Relaxed structures: Ba3In2As3P

Hydrostatic pressure was applied to Ba3In2As3P. The atoms and the lattice relaxed at each pressure.

Ba3In2As3P (C2), relaxed in HSE06:
{"group": "C2", "cell": {"a": 14.334, "b": 11.101, "c": 7.221, "beta": 90.16}, "sites": [["As", "4c", 0.1148, 0.326, 0.7727], ["As", "4c", 0.1148, 0.6747, 0.2816], ["As", "4c", 0.1571, 0.9137, 0.8177], ["Ba", "2a", 0, 0.0978, 0], ["Ba", "2b", 0, 0.9069, 0.5], ["Ba", "4c", 0.1237, 0.3681, 0.2897], ["Ba", "4c", 0.1259, 0.6284, 0.7904], ["In", "4c", 0.2031, 0.8798, 0.1714], ["In", "4c", 0.2036, 0.1219, 0.6575], ["P", "4c", 0.1572, 0.0852, 0.316]]}

Ba3In2As3P (C2), relaxed in HISS:
{"group": "C2", "cell": {"a": 14.302, "b": 11.065, "c": 7.201, "beta": 90.27}, "sites": [["As", "4c", 0.1157, 0.3254, 0.7722], ["As", "4c", 0.1157, 0.6753, 0.2808], ["As", "4c", 0.1575, 0.9146, 0.8191], ["Ba", "2a", 0, 0.098, 0], ["Ba", "2b", 0, 0.9064, 0.5], ["Ba", "4c", 0.1233, 0.3677, 0.2893], ["Ba", "4c", 0.1255, 0.6288, 0.7901], ["In", "4c", 0.2032, 0.8802, 0.1715], ["In", "4c", 0.2037, 0.1215, 0.6578], ["P", "4c", 0.1577, 0.0842, 0.3175]]}

Ba3In2As3P (C2), at 1 GPa, relaxed in HSE06:
{"group": "C2", "cell": {"a": 14.236, "b": 11.031, "c": 7.144, "beta": 90.03}, "sites": [["As", "4c", 0.1139, 0.3258, 0.2177], ["As", "4c", 0.114, 0.6737, 0.7262], ["As", "4c", 0.1572, 0.0871, 0.6836], ["Ba", "2a", 0, 0.0927, 0], ["Ba", "2b", 0, 0.9024, 0.5], ["Ba", "4c", 0.1229, 0.6317, 0.2112], ["Ba", "4c", 0.125, 0.3718, 0.7097], ["In", "4c", 0.2033, 0.1205, 0.3283], ["In", "4c", 0.2038, 0.8779, 0.8422], ["P", "4c", 0.1574, 0.914, 0.1854]]}

Ba3In2As3P (C2), at 1 GPa, relaxed in PBEsol:
{"group": "C2", "cell": {"a": 14.08, "b": 10.928, "c": 7.045, "beta": 90.41}, "sites": [["As", "4c", 0.1118, 0.3267, 0.2149], ["As", "4c", 0.1121, 0.6728, 0.724], ["As", "4c", 0.1567, 0.0895, 0.6868], ["Ba", "2a", 0, 0.0915, 0], ["Ba", "2b", 0, 0.9029, 0.5], ["Ba", "4c", 0.1227, 0.6309, 0.2106], ["Ba", "4c", 0.1247, 0.3728, 0.7083], ["In", "4c", 0.2034, 0.1212, 0.3282], ["In", "4c", 0.204, 0.8773, 0.8425], ["P", "4c", 0.157, 0.9116, 0.1891]]}

Ba3In2As3P (C2), at 1 GPa, relaxed in r2SCAN:
{"group": "C2", "cell": {"a": 14.248, "b": 11.054, "c": 7.156, "beta": 90.04}, "sites": [["As", "4c", 0.1138, 0.6741, 0.2821], ["As", "4c", 0.1139, 0.3264, 0.7739], ["As", "4c", 0.1572, 0.9129, 0.8171], ["Ba", "2a", 0, 0.098, 0], ["Ba", "2b", 0, 0.9066, 0.5], ["Ba", "4c", 0.1228, 0.3685, 0.2895], ["Ba", "4c", 0.1247, 0.6282, 0.7911], ["In", "4c", 0.2033, 0.8795, 0.1719], ["In", "4c", 0.2038, 0.1221, 0.6585], ["P", "4c", 0.1575, 0.086, 0.3153]]}

Ba3In2As3P (C2), at 1 GPa, relaxed in HISS:
{"group": "C2", "cell": {"a": 14.206, "b": 10.999, "c": 7.13, "beta": 90.11}, "sites": [["As", "4c", 0.1148, 0.6748, 0.2815], ["As", "4c", 0.1149, 0.3257, 0.7731], ["As", "4c", 0.1577, 0.9138, 0.8179], ["Ba", "2a", 0, 0.0978, 0], ["Ba", "2b", 0, 0.9068, 0.5], ["Ba", "4c", 0.1226, 0.368, 0.2886], ["Ba", "4c", 0.1246, 0.6286, 0.79], ["In", "4c", 0.2033, 0.8799, 0.1718], ["In", "4c", 0.2039, 0.1218, 0.6581], ["P", "4c", 0.1578, 0.085, 0.3162]]}

Ba3In2As3P (C2), at 2 GPa, relaxed in HSE06:
{"group": "C2", "cell": {"a": 14.151, "b": 10.967, "c": 7.073, "beta": 90.21}, "sites": [["As", "4c", 0.1131, 0.3261, 0.2168], ["As", "4c", 0.1133, 0.6734, 0.7252], ["As", "4c", 0.1574, 0.0879, 0.6848], ["Ba", "2a", 0, 0.0921, 0], ["Ba", "2b", 0, 0.9028, 0.5], ["Ba", "4c", 0.1223, 0.6315, 0.2117], ["Ba", "4c", 0.1242, 0.372, 0.7096], ["In", "4c", 0.2035, 0.1207, 0.3279], ["In", "4c", 0.2041, 0.8777, 0.8419], ["P", "4c", 0.1576, 0.9132, 0.1868]]}

Ba3In2As3P (C2), at 2 GPa, relaxed in PBEsol:
{"group": "C2", "cell": {"a": 14.005, "b": 10.865, "c": 6.972, "beta": 90.62}, "sites": [["As", "4c", 0.111, 0.327, 0.2137], ["As", "4c", 0.1114, 0.6726, 0.7228], ["As", "4c", 0.157, 0.0904, 0.6883], ["Ba", "2a", 0, 0.0906, 0], ["Ba", "2b", 0, 0.9035, 0.5], ["Ba", "4c", 0.122, 0.6306, 0.2108], ["Ba", "4c", 0.124, 0.373, 0.7078], ["In", "4c", 0.2037, 0.1215, 0.3278], ["In", "4c", 0.2044, 0.877, 0.8422], ["P", "4c", 0.1574, 0.9107, 0.1907]]}

Ba3In2As3P (C2), at 2 GPa, relaxed in r2SCAN:
{"group": "C2", "cell": {"a": 14.164, "b": 10.99, "c": 7.086, "beta": 90.13}, "sites": [["As", "4c", 0.1131, 0.3262, 0.2172], ["As", "4c", 0.1132, 0.6733, 0.7252], ["As", "4c", 0.1574, 0.0879, 0.6841], ["Ba", "2a", 0, 0.0928, 0], ["Ba", "2b", 0, 0.9023, 0.5], ["Ba", "4c", 0.1221, 0.6313, 0.2111], ["Ba", "4c", 0.124, 0.372, 0.7089], ["In", "4c", 0.2035, 0.1207, 0.3277], ["In", "4c", 0.204, 0.8777, 0.8412], ["P", "4c", 0.1577, 0.9132, 0.1859]]}

Ba3In2As3P (C2), at 2 GPa, relaxed in HISS:
{"group": "C2", "cell": {"a": 14.124, "b": 10.938, "c": 7.064, "beta": 90.06}, "sites": [["As", "4c", 0.1141, 0.3255, 0.2179], ["As", "4c", 0.1142, 0.674, 0.726], ["As", "4c", 0.1578, 0.0869, 0.6833], ["Ba", "2a", 0, 0.0927, 0], ["Ba", "2b", 0, 0.9024, 0.5], ["Ba", "4c", 0.122, 0.6318, 0.212], ["Ba", "4c", 0.1239, 0.3716, 0.71], ["In", "4c", 0.2035, 0.1203, 0.3279], ["In", "4c", 0.2041, 0.878, 0.8416], ["P", "4c", 0.158, 0.9142, 0.185]]}

Ba3In2As3P (C2), at 3 GPa, relaxed in HSE06:
{"group": "C2", "cell": {"a": 14.076, "b": 10.908, "c": 7.007, "beta": 90.39}, "sites": [["As", "4c", 0.1123, 0.3264, 0.2159], ["As", "4c", 0.1126, 0.6732, 0.7243], ["As", "4c", 0.1577, 0.0887, 0.6861], ["Ba", "2a", 0, 0.0915, 0], ["Ba", "2b", 0, 0.9032, 0.5], ["Ba", "4c", 0.1217, 0.6313, 0.2119], ["Ba", "4c", 0.1236, 0.3722, 0.7092], ["In", "4c", 0.2038, 0.1209, 0.3276], ["In", "4c", 0.2044, 0.8775, 0.8416], ["P", "4c", 0.1579, 0.9124, 0.1881]]}

Ba3In2As3P (C2), at 3 GPa, relaxed in PBEsol:
{"group": "C2", "cell": {"a": 13.938, "b": 10.805, "c": 6.905, "beta": 90.81}, "sites": [["As", "4c", 0.1101, 0.327, 0.2124], ["As", "4c", 0.1107, 0.6726, 0.7217], ["As", "4c", 0.1575, 0.0913, 0.6899], ["Ba", "2a", 0, 0.0894, 0], ["Ba", "2b", 0, 0.9044, 0.5], ["Ba", "4c", 0.1213, 0.6304, 0.2109], ["Ba", "4c", 0.1233, 0.3733, 0.707], ["In", "4c", 0.204, 0.1218, 0.3275], ["In", "4c", 0.2048, 0.8768, 0.842], ["P", "4c", 0.1579, 0.9099, 0.1925]]}

Ba3In2As3P (C2), at 3 GPa, relaxed in r2SCAN:
{"group": "C2", "cell": {"a": 14.09, "b": 10.931, "c": 7.021, "beta": 90.3}, "sites": [["As", "4c", 0.1123, 0.3265, 0.2162], ["As", "4c", 0.1126, 0.6732, 0.7243], ["As", "4c", 0.1577, 0.0887, 0.6852], ["Ba", "2a", 0, 0.0922, 0], ["Ba", "2b", 0, 0.9027, 0.5], ["Ba", "4c", 0.1216, 0.6311, 0.2114], ["Ba", "4c", 0.1233, 0.3722, 0.7086], ["In", "4c", 0.2037, 0.121, 0.3272], ["In", "4c", 0.2043, 0.8775, 0.8409], ["P", "4c", 0.158, 0.9125, 0.1872]]}

Ba3In2As3P (C2), at 3 GPa, relaxed in HISS:
{"group": "C2", "cell": {"a": 14.052, "b": 10.882, "c": 7.003, "beta": 90.23}, "sites": [["As", "4c", 0.1134, 0.3258, 0.2171], ["As", "4c", 0.1136, 0.6738, 0.7252], ["As", "4c", 0.158, 0.0877, 0.6844], ["Ba", "2a", 0, 0.0922, 0], ["Ba", "2b", 0, 0.9028, 0.5], ["Ba", "4c", 0.1214, 0.6316, 0.2123], ["Ba", "4c", 0.1233, 0.3718, 0.7098], ["In", "4c", 0.2037, 0.1205, 0.3275], ["In", "4c", 0.2043, 0.8778, 0.8413], ["P", "4c", 0.1582, 0.9135, 0.1863]]}

Ba3In2As3P (C2), at 4 GPa, relaxed in HSE06:
{"group": "C2", "cell": {"a": 14.01, "b": 10.852, "c": 6.946, "beta": 90.57}, "sites": [["As", "4c", 0.1116, 0.3266, 0.2149], ["As", "4c", 0.1121, 0.6731, 0.7233], ["As", "4c", 0.158, 0.0895, 0.6874], ["Ba", "2a", 0, 0.0907, 0], ["Ba", "2b", 0, 0.9038, 0.5], ["Ba", "4c", 0.1211, 0.6311, 0.212], ["Ba", "4c", 0.123, 0.3724, 0.7087], ["In", "4c", 0.204, 0.1212, 0.3273], ["In", "4c", 0.2047, 0.8772, 0.8414], ["P", "4c", 0.1582, 0.9116, 0.1896]]}

Ba3In2As3P (C2), at 4 GPa, relaxed in PBEsol:
{"group": "C2", "cell": {"a": 13.88, "b": 10.749, "c": 6.841, "beta": 91.01}, "sites": [["As", "4c", 0.1094, 0.327, 0.2109], ["As", "4c", 0.1101, 0.6727, 0.7205], ["As", "4c", 0.158, 0.0922, 0.6916], ["Ba", "2a", 0, 0.0881, 0], ["Ba", "2b", 0, 0.9054, 0.5], ["Ba", "4c", 0.1207, 0.6302, 0.2106], ["Ba", "4c", 0.1226, 0.3735, 0.706], ["In", "4c", 0.2044, 0.1221, 0.3272], ["In", "4c", 0.2053, 0.8765, 0.8419], ["P", "4c", 0.1585, 0.909, 0.1943]]}

Ba3In2As3P (C2), at 4 GPa, relaxed in r2SCAN:
{"group": "C2", "cell": {"a": 14.025, "b": 10.875, "c": 6.96, "beta": 90.47}, "sites": [["As", "4c", 0.1117, 0.3266, 0.2153], ["As", "4c", 0.1121, 0.6731, 0.7235], ["As", "4c", 0.158, 0.0894, 0.6865], ["Ba", "2a", 0, 0.0914, 0], ["Ba", "2b", 0, 0.9033, 0.5], ["Ba", "4c", 0.1211, 0.6309, 0.2116], ["Ba", "4c", 0.1228, 0.3725, 0.7082], ["In", "4c", 0.204, 0.1212, 0.3269], ["In", "4c", 0.2047, 0.8773, 0.8406], ["P", "4c", 0.1583, 0.9117, 0.1885]]}

Ba3In2As3P (C2), at 4 GPa, relaxed in HISS:
{"group": "C2", "cell": {"a": 13.987, "b": 10.829, "c": 6.945, "beta": 90.39}, "sites": [["As", "4c", 0.1127, 0.326, 0.2163], ["As", "4c", 0.1131, 0.6736, 0.7244], ["As", "4c", 0.1582, 0.0884, 0.6857], ["Ba", "2a", 0, 0.0915, 0], ["Ba", "2b", 0, 0.9032, 0.5], ["Ba", "4c", 0.1209, 0.6314, 0.2125], ["Ba", "4c", 0.1227, 0.372, 0.7095], ["In", "4c", 0.2039, 0.1208, 0.3273], ["In", "4c", 0.2046, 0.8776, 0.8411], ["P", "4c", 0.1585, 0.9127, 0.1876]]}
